Relaxed structures: TiNiSi

Biaxial strain was applied to TiNiSi in the (001) plane. Positive strain is tensile. The atoms and the rest of the lattice relaxed, so that the only stress is the imposed one.

TiNiSi (Pnma), -1.5% biaxial strain in the (001) plane, relaxed in PBEsol (VASP):
{"group": "Pnma", "cell": {"a": 6.001, "b": 3.572, "c": 7.027}, "sites": [["Ni", "4c", 0.1418, 0.25, 0.561], ["Si", "4c", 0.2346, 0.75, 0.3771], ["Ti", "4c", 0.0259, 0.25, 0.1798]]}

TiNiSi (Pnma), +1.5% biaxial strain in the (001) plane, relaxed in PBEsol (VASP):
{"group": "Pnma", "cell": {"a": 6.184, "b": 3.681, "c": 6.882}, "sites": [["Ni", "4c", 0.1399, 0.25, 0.559], ["Si", "4c", 0.2334, 0.75, 0.379], ["Ti", "4c", 0.0197, 0.25, 0.1828]]}

TiNiSi (Pnma), +3% biaxial strain in the (001) plane, relaxed in PBEsol (VASP):
{"group": "Pnma", "cell": {"a": 6.275, "b": 3.735, "c": 6.815}, "sites": [["Ni", "4c", 0.1389, 0.25, 0.5583], ["Si", "4c", 0.2327, 0.75, 0.3803], ["Ti", "4c", 0.0164, 0.25, 0.1843]]}

TiNiSi (Pnma), +3% biaxial strain in the (001) plane, other dimensions held, relaxed in PBEsol (VASP):
{"group": "Pnma", "cell": {"a": 6.275, "b": 3.735, "c": 6.953}, "sites": [["Ni", "4c", 0.139, 0.25, 0.5588], ["Si", "4c", 0.2332, 0.75, 0.3797], ["Ti", "4c", 0.0188, 0.25, 0.1837]]}
